Computed properties of GeSn2N4 (Pm)

This crystal was derived from GeSi2N4 (Pm; itself made from Si3N4 by substitution) by replacing Si by Sn.

PBEsol: plane-wave DFT (our DFT code), gave the structure
HSE06@PBE: hybrid DFT (GPAW), at the PBEsol geometry
PET-OMat-S: machine-learned potential, relaxed for itself

Computing times, on virtual CPUs of a shared Intel Xeon (Granite Rapids) server
Method | k-points | One run
PBEsol (our DFT code) | 4×8×4 | 3.2 min on 1 CPU
r2SCAN (our DFT code) | 4×8×4 | 2.7 min on 1 CPU
HSE06@PBE (GPAW) | 2×4×2 | not given
PET-OMat-S | n/a | under 1 s on 1 CPU
One run is the wall time to compute the 14-atom cell from scratch, at fixed geometry with those k-points, plus any analysis of its bands, orbitals and charges, which differs between methods.

data_GeSn2N4
_symmetry_space_group_name_H-M 'Pm'
_symmetry_Int_Tables_number 6
_cell_length_a 8.458
_cell_length_b 3.306
_cell_length_c 8.485
_cell_angle_alpha 90
_cell_angle_beta 118.81
_cell_angle_gamma 90
loop_
_atom_site_label
_atom_site_fract_x
_atom_site_fract_y
_atom_site_fract_z
N1 0.3272 0 0.6813
N2 0.6788 0.5 0.3348
N3 0.2877 0 0.007
N4 0.0269 0.5 0.6862
N5 0.3705 0.5 0.3699
N6 0.6938 0 0.705
N7 0.6245 0.5 0.9676
N8 0.9923 0 0.2604
Sn1 0.7467 0.5 0.5994
Sn2 0.4138 0.5 0.1476
Sn3 0.2646 0 0.4189
Sn4 0.8449 0.5 0.2277
Ge1 0.1573 0 0.7587
Ge2 0.571 0 0.8356

Method | Band gap (eV) | Formation energy (eV/atom) | Volume per atom (Å³) | Harmonic-mean electron mass (m_e)
PBEsol | 0.48 | 0.141 | 14.85 | 0.139
HSE06@PBE | 1.66 | n/a | n/a | n/a
PET-OMat-S | n/a | 0.179 | 15.34 | n/a

In PBEsol the gap is direct; the valence edge is mainly N p; the conduction edge is mainly N s and Sn s. In VASP, PBEsol gives a formation energy of 0.098 eV/atom.

At 0 K, PET-OMat-S finds it unstable, with imaginary vibration at the zone centre (down to 138i cm⁻¹). In PBEsol it is unstable against its elements.